Ba2CoLiN (P4/mmm)

This crystal was derived from Ba2CoAgN (P4/mmm) by replacing Ag by Li.

The geometry is from r2SCAN (our DFT code, 500 eV cutoff) under symmetry constraints. Values from the hybrid HSE06 (our DFT code), PBEsol (our DFT code) and the machine-learned potential PET-OMat-S follow a separate relaxation.

Computing times, on virtual CPUs of a shared AMD EPYC server
Method | k-points | One run
r2SCAN (our DFT code) | 6×6×10 | 53 s on 1 CPU
r2SCAN (VASP) | 6×6×10 | not given
PBEsol (our DFT code) | 6×6×10 | 38 s on 1 CPU
r2SCAN+rVV10 (our DFT code) | 6×6×10 | 68 s on 1 CPU
HSE06 (our DFT code) | 5×5×8 | 53 s on 2 CPUs
PET-OMat-S | n/a | under 1 s on 1 CPU
PBEsol+DMFT (w2dynamics) | 10×6×6 | not given
One run is the wall time to compute the 5-atom cell from scratch, at fixed geometry with those k-points, plus any analysis of its bands, orbitals and charges, which differs between methods. DMFT's k-points and times are for primitive cells, which can have fewer atoms, and one run covers its bands and all the iterations of its loop.

The properties listed below are for a state with no moment on Co. HSE06 tends to make a metal's bands too wide and its moments too large, so a GGA is often nearer to measurement. The density of states is a broadened average over interpolated bands, and can be 20% or more from the value at the Fermi level itself.

The crystal is tetragonal (P4/mmm). Its primitive cell in extended XYZ format, in Å:
5
Lattice="5.8565 0 0 0 5.8565 0 0 0 3.5374" pbc="T T T"
N 0 0 1.769
Co 0 0 0
Li 2.928 2.928 0
Ba 0 2.928 1.769
Ba 2.928 0 1.769

At 0 K, PBEsol finds no imaginary vibration at the zone centre.

Property | r2SCAN | HSE06 | PBEsol | PET-OMat-S
Formation energy (eV/atom) | −0.202 | −0.020 | −0.268 | −0.206
Volume per atom (Å³) | 24.27 | 23.98 | 23.22 | 24.74
Bulk modulus (GPa) | 48 | 49 | 51 | 48
Density of states at E_F (states/eV per atom) | 0.52 | 0.45 | 0.56 | n/a
Shear modulus (GPa) | 26 | 27 | 27 | 18
Debye temperature from elasticity (K) | 266 | 270 | 268 | 223
Highest phonon at Γ (cm⁻¹) | n/a | 720 | 773 | 701

It has no band gap in r2SCAN. It has none in HSE06 either. LDA in the program VASP disagrees on the formation energy, giving −0.392 eV/atom. Dynamical mean-field theory (PBEsol+DMFT in w2dynamics; U = 8.1 eV and J = 0.88 eV on Co d; a static U of 6 eV on N p) describes the paramagnet at 600 K. Such results depend on U and J, and some true Mott insulators stay metals. The paramagnet is a Fermi liquid. It has a mass enhancement of 1.8 and unscreened d moments of up to 0.8 μB.